Relaxed structures: SrRuIrGa2

Films of SrRuIrGa2 with (100) faces were cut to different thicknesses. Each has the bulk's composition, and bare surfaces. The in-plane lattice was held at the bulk's, and all atoms relaxed.

SrRuIrGa2 (I-4m2), relaxed in PBEsol:
{"group": "I-4m2", "cell": {"a": 4.235, "c": 10.416}, "sites": [["Ga", "4e", 0, 0, 0.3715], ["Ir", "2c", 0, 0.5, 0.25], ["Ru", "2d", 0, 0.5, 0.75], ["Sr", "2a", 0, 0, 0]]}

The (100) surface of SrRuIrGa2 (I-4m2), 6.4 Å film, relaxed in r2SCAN:
15
Lattice="10.4166 0 0 0 4.2914 0 0 0 17.2355" pbc="T T F"
Ga 1.506 2.146 6.333
Sr 5.274 2.146 6.349
Ga 8.913 2.146 6.273
Ru 2.576 0 6.561
Ir 7.986 0 6.932
Sr 0.134 0 8.618
Ga 3.792 0 8.618
Ga 6.261 0 8.618
Ir 2.548 2.146 8.618
Ru 7.673 2.146 8.618
Ir 7.986 0 10.304
Ru 2.576 0 10.675
Ga 1.506 2.146 10.903
Sr 5.274 2.146 10.887
Ga 8.913 2.146 10.963

The (100) surface of SrRuIrGa2 (I-4m2), 6.4 Å film, relaxed in PBEsol:
15
Lattice="10.4162 0 0 0 4.2355 0 0 0 17.2355" pbc="T T F"
Ga 1.402 2.118 6.344
Ga 9.018 2.118 6.299
Sr 5.251 2.118 6.395
Ru 2.546 0 6.636
Ir 7.98 0 6.927
Sr 0.106 0 8.618
Ga 3.865 0 8.618
Ga 6.274 0 8.618
Ir 2.54 2.118 8.618
Ru 7.734 2.118 8.618
Ir 7.98 0 10.308
Ru 2.546 0 10.599
Sr 5.251 2.118 10.841
Ga 1.402 2.118 10.892
Ga 9.018 2.118 10.936

The (100) surface of SrRuIrGa2 (I-4m2), 8.5 Å film, relaxed in r2SCAN:
20
Lattice="10.4166 0 0 0 4.2914 0 0 0 19.3533" pbc="T T F"
Ga 1.348 2.146 6.205
Ga 9.039 2.146 6.241
Sr 5.237 2.146 6.44
Ru 2.586 0 6.791
Ir 7.844 0 6.805
Ir 2.601 2.146 8.389
Ru 7.791 2.146 8.446
Sr 0.004 0 8.464
Ga 3.908 0 8.833
Ga 6.517 0 8.852
Ga 1.309 2.146 10.501
Ga 9.116 2.146 10.52
Ru 2.583 0 10.908
Sr 5.212 2.146 10.889
Ir 7.809 0 10.964
Ir 2.636 2.146 12.548
Ru 7.794 2.146 12.562
Sr 0.029 0 12.913
Ga 3.831 0 13.112
Ga 6.556 0 13.149

The (100) surface of SrRuIrGa2 (I-4m2), 8.5 Å film, relaxed in PBEsol:
20
Lattice="10.4162 0 0 0 4.2355 0 0 0 19.3533" pbc="T T F"
Ga 1.352 2.118 6.17
Ga 9.037 2.118 6.202
Sr 5.237 2.118 6.489
Ru 2.593 0 6.842
Ir 7.851 0 6.867
Sr 0.009 0 8.431
Ir 2.61 2.118 8.367
Ru 7.773 2.118 8.416
Ga 3.929 0 8.893
Ga 6.482 0 8.905
Ga 1.274 2.118 10.448
Ga 9.137 2.118 10.46
Ru 2.565 0 10.937
Sr 5.217 2.118 10.922
Ir 7.818 0 10.986
Ir 2.643 2.118 12.486
Ru 7.801 2.118 12.512
Sr 0.029 0 12.864
Ga 3.829 0 13.151
Ga 6.56 0 13.184

The (100) surface of SrRuIrGa2 (I-4m2), 10.6 Å film, relaxed in r2SCAN:
25
Lattice="10.4166 0 0 0 4.2914 0 0 0 21.471" pbc="T T F"
Ga 1.351 2.146 6.231
Ga 9.052 2.146 6.224
Sr 5.224 2.146 6.42
Ru 2.476 0 6.821
Ir 7.961 0 6.811
Ir 2.587 2.146 8.445
Ru 7.814 2.146 8.466
Sr 0.004 0 8.617
Ga 3.937 0 8.725
Ga 6.477 0 8.707
Ru 2.596 0 10.736
Ir 7.799 0 10.736
Ga 1.441 2.146 10.736
Sr 5.208 2.146 10.736
Ga 8.982 2.146 10.736
Ga 3.937 0 12.746
Ga 6.477 0 12.764
Sr 0.004 0 12.854
Ir 2.587 2.146 13.026
Ru 7.814 2.146 13.005
Ru 2.476 0 14.65
Ir 7.961 0 14.66
Sr 5.224 2.146 15.051
Ga 1.351 2.146 15.24
Ga 9.052 2.146 15.248

The (100) surface of SrRuIrGa2 (I-4m2), 10.6 Å film, relaxed in PBEsol:
25
Lattice="10.4162 0 0 0 4.2355 0 0 0 21.471" pbc="T T F"
Ga 1.345 2.118 6.226
Ga 9.056 2.118 6.209
Sr 5.223 2.118 6.492
Ru 2.476 0 6.865
Ir 7.976 0 6.885
Ir 2.575 2.118 8.465
Ru 7.824 2.118 8.489
Sr 0.012 0 8.623
Ga 6.444 0 8.748
Ga 3.954 0 8.758
Ru 2.577 0 10.736
Ir 7.816 0 10.736
Ga 1.387 2.118 10.736
Sr 5.197 2.118 10.736
Ga 9.04 2.118 10.736
Ga 3.954 0 12.713
Ga 6.444 0 12.723
Sr 0.012 0 12.848
Ir 2.575 2.118 13.006
Ru 7.824 2.118 12.982
Ru 2.476 0 14.606
Ir 7.976 0 14.586
Sr 5.223 2.118 14.979
Ga 1.345 2.118 15.245
Ga 9.056 2.118 15.262

The (100) surface of SrRuIrGa2 (I-4m2), 12.7 Å film, relaxed in r2SCAN:
30
Lattice="10.4166 0 0 0 4.2914 0 0 0 23.5888" pbc="T T F"
Ga 1.336 2.146 6.151
Ga 9.044 2.146 6.163
Sr 5.238 2.146 6.394
Ru 2.533 0 6.776
Ir 7.903 0 6.777
Ir 2.591 2.146 8.331
Ru 7.806 2.146 8.376
Sr 0.001 0 8.515
Ga 3.931 0 8.753
Ga 6.497 0 8.756
Ga 1.435 2.146 10.562
Ga 8.974 2.146 10.587
Ru 2.624 0 10.792
Ir 7.785 0 10.82
Sr 5.219 2.146 10.83
Sr 0.01 0 12.759
Ir 2.577 2.146 12.769
Ru 7.832 2.146 12.797
Ga 3.766 0 13.001
Ga 6.644 0 13.027
Ga 1.288 2.146 14.833
Ga 9.139 2.146 14.836
Sr 5.209 2.146 15.073
Ru 2.598 0 15.212
Ir 7.799 0 15.258
Ir 2.695 2.146 16.812
Ru 7.742 2.146 16.813
Sr 0.03 0 17.195
Ga 3.835 0 17.426
Ga 6.544 0 17.438

The (100) surface of SrRuIrGa2 (I-4m2), 12.7 Å film, relaxed in PBEsol:
30
Lattice="10.4162 0 0 0 4.2355 0 0 0 23.5888" pbc="T T F"
Ga 1.337 2.118 6.171
Ga 9.056 2.118 6.182
Sr 5.231 2.118 6.47
Ru 2.549 0 6.82
Ir 7.89 0 6.829
Ir 2.588 2.118 8.374
Ru 7.808 2.118 8.407
Sr 0.006 0 8.511
Ga 3.938 0 8.813
Ga 6.475 0 8.81
Ga 1.372 2.118 10.558
Ga 9.039 2.118 10.569
Ru 2.619 0 10.844
Ir 7.79 0 10.857
Sr 5.214 2.118 10.852
Sr 0.006 0 12.737
Ir 2.582 2.118 12.732
Ru 7.827 2.118 12.745
Ga 3.831 0 13.02
Ga 6.581 0 13.031
Ga 1.267 2.118 14.778
Ga 9.146 2.118 14.776
Sr 5.214 2.118 15.078
Ru 2.6 0 15.182
Ir 7.796 0 15.215
Ir 2.682 2.118 16.76
Ru 7.757 2.118 16.768
Sr 0.023 0 17.119
Ga 3.848 0 17.407
Ga 6.546 0 17.418
